Relaxed structures: Mg2SiO4

In Mg2SiO4, every Si atom was replaced by Ti or Sn. Each began in the structure of Mg2SiO4, and the atoms and the lattice relaxed within its symmetry.

Mg2TiO4 (Fd-3m), relaxed in PBE:
{"group": "Fd-3m", "origin": 2, "cell": {"a": 8.461}, "sites": [["Mg", "16d", 0, 0, 0.5], ["O", "32e", 0.0014, 0.0014, 0.7486], ["Ti", "8a", 0.125, 0.125, 0.125]]}

Mg2TiO4 (Fd-3m), held on the lattice of Mg2SiO4, relaxed in PBE:
{"group": "Fd-3m", "origin": 2, "cell": {"a": 8.152}, "sites": [["Mg", "16d", 0, 0, 0.5], ["O", "32e", 0.0031, 0.0031, 0.7469], ["Ti", "8a", 0.125, 0.125, 0.125]]}
